Relaxed structures: SiC

Hydrostatic pressure was applied to SiC. The atoms and the lattice relaxed at each pressure.

SiC (F-43m), at 3 GPa, relaxed in PBEsol (VASP):
{"group": "F-43m", "cell": {"a": 4.34}, "sites": [["C", "4a", 0, 0, 0], ["Si", "4c", 0.25, 0.25, 0.25]]}

SiC (F-43m), at 3 GPa, relaxed in PBE (Quantum ESPRESSO):
{"group": "F-43m", "cell": {"a": 4.359}, "sites": [["C", "4a", 0, 0, 0], ["Si", "4c", 0.25, 0.25, 0.25]]}

SiC (F-43m), at 6 GPa, relaxed in PBEsol (VASP):
{"group": "F-43m", "cell": {"a": 4.322}, "sites": [["C", "4a", 0, 0, 0], ["Si", "4c", 0.25, 0.25, 0.25]]}

SiC (F-43m), at 9 GPa, relaxed in PBEsol (VASP):
{"group": "F-43m", "cell": {"a": 4.304}, "sites": [["C", "4a", 0, 0, 0], ["Si", "4c", 0.25, 0.25, 0.25]]}

SiC (F-43m), at 9 GPa, relaxed in PBE (Quantum ESPRESSO):
{"group": "F-43m", "cell": {"a": 4.322}, "sites": [["C", "4a", 0, 0, 0], ["Si", "4c", 0.25, 0.25, 0.25]]}
